Crystal record: NaIn2TiCl6 (R-3)

NaIn2TiCl6 was built from KIn2TiCl6 (R3) by replacing K by Na.

The geometry is from PBEsol (VASP, 450 eV cutoff) under symmetry constraints. Values from the machine-learned potential PET-OMat-S and r2SCAN (VASP) follow a separate relaxation.

Computing times, on virtual CPUs of a shared AMD EPYC server
Method | k-points | One run
PBEsol (VASP) | 5×5×5 | 2.7 min on 4 CPUs
r2SCAN (VASP) | 5×5×5 | 2.7 min on 16 CPUs
HSE06 (VASP) | 3×3×3 | 11 min on 16 CPUs
PET-OMat-S | n/a | under 1 s on 1 CPU
One run is the wall time to compute the 10-atom cell from scratch, at fixed geometry with those k-points, plus any analysis of its bands, orbitals and charges, which differs between methods.

An atom moved by 0.8 Å as the cell relaxed, so its bonds may not be those that it was built with. PBEsol often misses the gap of magnetic compounds like this one. The density of states is a broadened average over interpolated bands, and can be 20% or more from the value at the Fermi level itself. The spins were started parallel, and another order may lie lower.

Trigonal, R-3 (No. 148, hexagonal axes), with a = 7.319 Å, c = 16.484 Å
Cl 18f (0.0759, 0.2962, 0.0846)
Na 3b (0, 0, 1/2)
Ti 3a (0, 0, 0)
In 6c (0, 0, 0.2363)

Formation energy (eV/atom): PBEsol gives −1.339, PET-OMat-S gives −1.502, r2SCAN gives −1.555
Spin moment per atom (μB): PBEsol gives 0.10, r2SCAN gives 0.10
Volume per atom (Å³): PBEsol gives 25.49, PET-OMat-S gives 27.69, r2SCAN gives 26.22
Bulk modulus (GPa): PET-OMat-S gives 16
Density of states at E_F (states/eV per atom): PBEsol gives 0.71, r2SCAN gives 0.51

It has no band gap in PBEsol, and the states at the Fermi level are mainly Ti d. PBEsol+DMFT in the program w2dynamics has no result, as its self-consistent loop didn't settle.

At 0 K, PET-OMat-S finds no imaginary vibration in a supercell of 80 atoms.